Relaxed structures: Nb2WTiO8

Films of Nb2WTiO8 with (100) faces were cut to different thicknesses. Each has the bulk's composition, and bare surfaces. Indices refer to the conventional cell of the ordered crystal (Cmmm). The in-plane lattice was held at the bulk's, and all atoms relaxed.

Nb2WTiO8 (Cmmm), relaxed in PBEsol:
{"group": "Cmmm", "cell": {"a": 6.804, "b": 6.859, "c": 5.764}, "sites": [["Nb", "4l", 0, 0.5, 0.2392], ["O", "4i", 0, 0.2831, 0], ["O", "4j", 0, 0.2854, 0.5], ["O", "8o", 0.2045, 0, 0.2598], ["Ti", "2a", 0, 0, 0], ["W", "2d", 0, 0, 0.5]]}

The (100) surface of Nb2WTiO8 (Cmmm), 3.4 Å film, relaxed in r2SCAN:
12
Lattice="5.8355 0 0 0 6.8776 0 0 0 15.7813" pbc="T T F"
O 1.497 3.439 6.655
O 4.339 3.439 6.655
Nb 1.444 0 7.891
Nb 4.392 0 7.891
O 0 1.361 7.891
O 2.918 1.38 7.891
Ti 0 3.439 7.891
W 2.918 3.439 7.891
O 0 5.516 7.891
O 2.918 5.498 7.891
O 1.497 3.439 9.126
O 4.339 3.439 9.126

The (100) surface of Nb2WTiO8 (Cmmm), 3.4 Å film, relaxed in PBEsol:
12
Lattice="5.7636 0 0 0 6.8589 0 0 0 15.7813" pbc="T T F"
O 1.47 3.429 6.644
O 4.294 3.429 6.644
Nb 1.423 0 7.891
Nb 4.34 0 7.891
O 0 1.373 7.891
O 2.882 1.388 7.891
Ti 0 3.429 7.891
W 2.882 3.429 7.891
O 0 5.485 7.891
O 2.882 5.471 7.891
O 1.47 3.429 9.137
O 4.294 3.429 9.137

The (100) surface of Nb2WTiO8 (Cmmm), 6.8 Å film, relaxed in r2SCAN:
24
Lattice="5.8355 0 0 0 6.8776 0 0 0 19.1842" pbc="T T F"
O 1.468 3.439 6.439
O 4.368 3.439 6.439
Ti 0 3.439 7.548
W 2.918 3.439 7.549
O 0 1.442 7.786
O 2.918 1.398 7.757
O 0 5.435 7.786
O 2.918 5.48 7.757
Nb 1.363 0 8.231
Nb 4.472 0 8.231
O 1.516 3.439 9.064
O 4.319 3.439 9.064
O 1.516 0 10.121
O 4.319 0 10.121
Nb 1.363 3.439 10.953
Nb 4.472 3.439 10.953
O 0 1.996 11.398
O 2.918 2.041 11.427
O 2.918 4.837 11.427
O 0 4.881 11.398
Ti 0 0 11.636
W 2.918 0 11.635
O 1.468 0 12.746
O 4.368 0 12.746

The (100) surface of Nb2WTiO8 (Cmmm), 6.8 Å film, relaxed in PBEsol:
24
Lattice="5.7636 0 0 0 6.8589 0 0 0 19.1842" pbc="T T F"
O 1.43 3.429 6.414
O 4.334 3.429 6.414
W 2.882 3.429 7.523
Ti 0 3.429 7.569
O 2.882 1.405 7.734
O 2.882 5.454 7.734
O 0 1.425 7.797
O 0 5.434 7.797
Nb 1.385 0 8.239
Nb 4.379 0 8.239
O 1.515 3.429 9.053
O 4.249 3.429 9.053
O 1.515 0 10.131
O 4.249 0 10.131
Nb 1.385 3.429 10.945
Nb 4.379 3.429 10.945
O 0 2.004 11.387
O 0 4.854 11.387
O 2.882 2.025 11.45
O 2.882 4.834 11.45
Ti 0 0 11.615
W 2.882 0 11.661
O 1.43 0 12.77
O 4.334 0 12.77

The (100) surface of Nb2WTiO8 (Cmmm), 10.2 Å film, relaxed in r2SCAN:
36
Lattice="5.8355 0 0 0 6.8776 0 0 0 22.5871" pbc="T T F"
O 1.46 3.439 6.618
O 4.375 3.439 6.618
O 0 1.446 7.649
O 0 5.431 7.649
O 2.918 1.389 7.687
W 2.918 3.439 7.693
O 2.918 5.489 7.687
Ti 0 3.439 7.825
Nb 1.365 0 8.012
Nb 4.471 0 8.012
O 1.523 3.439 9.197
O 4.313 3.439 9.197
O 1.474 0 9.872
O 4.362 0 9.872
Ti 0 0 11.294
W 2.918 0 11.294
O 2.918 1.899 11.294
O 0 1.993 11.294
Nb 1.538 3.439 11.294
Nb 4.298 3.439 11.294
O 0 4.884 11.294
O 2.918 4.979 11.294
O 1.474 0 12.715
O 4.362 0 12.715
O 1.523 3.439 13.39
O 4.313 3.439 13.39
Nb 1.365 0 14.575
Nb 4.471 0 14.575
Ti 0 3.439 14.762
O 0 1.446 14.939
O 2.918 1.389 14.9
W 2.918 3.439 14.894
O 0 5.431 14.939
O 2.918 5.489 14.9
O 1.46 3.439 15.969
O 4.375 3.439 15.969

The (100) surface of Nb2WTiO8 (Cmmm), 10.2 Å film, relaxed in PBEsol:
36
Lattice="5.7636 0 0 0 6.8589 0 0 0 22.5871" pbc="T T F"
O 1.436 3.429 6.609
O 4.328 3.429 6.609
O 0 1.442 7.673
O 2.882 1.399 7.691
W 2.882 3.429 7.71
O 0 5.417 7.673
O 2.882 5.46 7.691
Ti 0 3.429 7.824
Nb 1.368 0 8.008
Nb 4.395 0 8.008
O 1.503 3.429 9.215
O 4.261 3.429 9.215
O 1.463 0 9.87
O 4.301 0 9.87
Ti 0 0 11.294
W 2.882 0 11.294
O 2.882 1.937 11.294
O 0 1.967 11.294
Nb 1.441 3.429 11.294
Nb 4.322 3.429 11.294
O 0 4.892 11.294
O 2.882 4.922 11.294
O 1.463 0 12.718
O 4.301 0 12.718
O 1.503 3.429 13.372
O 4.261 3.429 13.372
Nb 1.368 0 14.579
Nb 4.395 0 14.579
Ti 0 3.429 14.763
O 0 1.442 14.915
O 2.882 1.399 14.897
W 2.882 3.429 14.878
O 0 5.417 14.915
O 2.882 5.46 14.897
O 1.436 3.429 15.978
O 4.328 3.429 15.978
